Relaxed structures: ScInAlN3

In ScInAlN3, every In atom was replaced by Ga or Y. Each began in the structure of ScInAlN3, and the atoms and the lattice relaxed within its symmetry.

ScGaAlN3 (Imm2), held on the lattice of ScInAlN3, relaxed in PBEsol (VASP):
{"group": "Imm2", "cell": {"a": 3.102, "b": 4.478, "c": 9.312}, "sites": [["Al", "2a", 0, 0, 0.3339], ["Ga", "2a", 0, 0, 0.9941], ["N", "2b", 0, 0.5, 0.3422], ["N", "2b", 0, 0.5, 0.6776], ["N", "2b", 0, 0.5, 0.9881], ["Sc", "2a", 0, 0, 0.6641]]}
